Relaxed structures: Ca2Pd2CoNiP4

In Ca2Pd2CoNiP4, every Pd atom was replaced by Pt or Au. Each began in the structure of Ca2Pd2CoNiP4, and the atoms and the lattice relaxed within its symmetry.

Ca2Pt2CoNiP4 (C222), spin-polarized, relaxed in PBEsol (our DFT code):
{"group": "C222", "cell": {"a": 5.637, "b": 9.521, "c": 5.638}, "sites": [["Ca", "4k", 0.25, 0.25, 0.7489], ["Co", "2a", 0, 0, 0], ["Ni", "2c", 0, 0.5, 0.5], ["P", "8l", 0.248, 0.1325, 0.2475], ["Pt", "2b", 0, 0.5, 0], ["Pt", "2d", 0, 0, 0.5]]}

Ca2Pt2CoNiP4 (C222), spin-polarized, relaxed in HSE06 (our DFT code):
{"group": "C222", "cell": {"a": 5.712, "b": 9.542, "c": 5.725}, "sites": [["Ca", "4k", 0.25, 0.25, 0.7508], ["Co", "2a", 0, 0, 0], ["Ni", "2c", 0, 0.5, 0.5], ["P", "8l", 0.2484, 0.367, 0.2521], ["Pt", "2b", 0, 0.5, 0], ["Pt", "2d", 0, 0, 0.5]]}

Ca2Au2CoNiP4 (C222), spin-polarized, relaxed in PBEsol (GPAW) (doubtful):
{"group": "C222", "cell": {"a": 5.747, "b": 9.758, "c": 5.732}, "sites": [["Au", "2b", 0, 0.5, 0], ["Au", "2d", 0, 0, 0.5], ["Ca", "4k", 0.25, 0.25, 0.7471], ["Co", "2a", 0, 0, 0], ["Ni", "2c", 0, 0.5, 0.5], ["P", "8l", 0.2457, 0.1361, 0.2447]]}

Ca2Au2CoNiP4 (C222), spin-polarized, relaxed in HSE06 (our DFT code):
{"group": "C222", "cell": {"a": 5.843, "b": 9.794, "c": 5.863}, "sites": [["Au", "2b", 0, 0.5, 0], ["Au", "2d", 0, 0, 0.5], ["Ca", "4k", 0.25, 0.25, 0.7503], ["Co", "2a", 0, 0, 0], ["Ni", "2c", 0, 0.5, 0.5], ["P", "8l", 0.2466, 0.3631, 0.2538]]}
